Relaxed structures: BN

A uniaxial stress strained BN along [010]. Positive strain is tensile. The atoms and the rest of the lattice relaxed, so that the only stress is the imposed one.

BN (Fmm2), +1% uniaxial strain along [010], relaxed in rev-vdW-DF2 (VASP):
{"group": "Fmm2", "cell": {"a": 2.512, "b": 6.623, "c": 4.345}, "sites": [["B", "4a", 0, 0, 0.9999], ["N", "4a", 0, 0, 0.3334]]}

BN (Fmm2), +2% uniaxial strain along [010], relaxed in rev-vdW-DF2 (VASP):
{"group": "Fmm2", "cell": {"a": 2.512, "b": 6.689, "c": 4.345}, "sites": [["B", "4a", 0, 0, 0.9999], ["N", "4a", 0, 0, 0.3334]]}

BN (Fmm2), +2% uniaxial strain along [010], other dimensions held, relaxed in rev-vdW-DF2 (VASP):
{"group": "Fmm2", "cell": {"a": 2.512, "b": 6.689, "c": 4.344}, "sites": [["B", "4a", 0, 0, 0.9999], ["N", "4a", 0, 0, 0.3334]]}
